YZn3Sb3 (P63/mmc)

YZn3Sb3 was derived from YZn3P3 (P63/mmc) by replacing P by Sb.

How was it computed?
Structure relaxed by HSE06 in our DFT code. Relaxed separately: r2SCAN (our DFT code), the machine-learned potential SevenNet-0 and r2SCAN+rVV10 (our DFT code).

Computing times, on virtual CPUs of a shared AMD EPYC server
Method | k-points | One run
HSE06 (our DFT code) | 9×9×2 | 54 s on 16 CPUs
HSE06 (VASP) | 5×5×1 | not given
r2SCAN (our DFT code) | 9×9×2 | 92 s on 1 CPU
r2SCAN+rVV10 (our DFT code) | 9×9×2 | 61 s on 1 CPU
MN12-SX (VASP) | 5×5×1 | not given
SevenNet-0 | n/a | under 1 s on 1 CPU
One run is the wall time to compute the 14-atom cell from scratch, at fixed geometry with those k-points, plus any analysis of its bands, orbitals and charges, which differs between methods. Semilocal runs correct the energies, forces and stresses of HSE06 (VASP) for a coarse k-mesh, and a single run's time leaves them out.

A machine-learned potential finds that this structure, once disturbed, distorts and gains at least 12 meV per atom. Spin-orbit coupling is left out of the properties listed below, though the crystal holds Sb.

Where are the atoms?
Hexagonal, P63/mmc (No. 194), with a = 4.433 Å, c = 21.806 Å
Sb 2d (2/3, 1/3, 1/4), 4f (1/3, 2/3, 0.0835)
Zn 2c (1/3, 2/3, 1/4), 4f (2/3, 1/3, 0.1264)
Y 2a (0, 0, 0)

What does the calculation predict?
Property | Method and value
Band gap (eV) | HSE06 gives 0.36, r2SCAN gives 0.11, r2SCAN+rVV10 gives 0.06
Formation energy (eV/atom) | HSE06 gives −0.438, r2SCAN gives −0.411, SevenNet-0 gives −0.333, r2SCAN+rVV10 gives −0.390
Volume per atom (Å³) | HSE06 gives 26.50, r2SCAN gives 26.22, SevenNet-0 gives 26.89, r2SCAN+rVV10 gives 25.83
Bulk modulus (GPa) | SevenNet-0 gives 47
Highest phonon at Γ (cm⁻¹) | SevenNet-0 gives 197

In HSE06 the gap is indirect; the valence edge is mainly Sb p.

What is known of its stability?
At 0 K, PBEsol in our DFT code finds it unstable, with imaginary vibration at the zone centre (down to 47i cm⁻¹).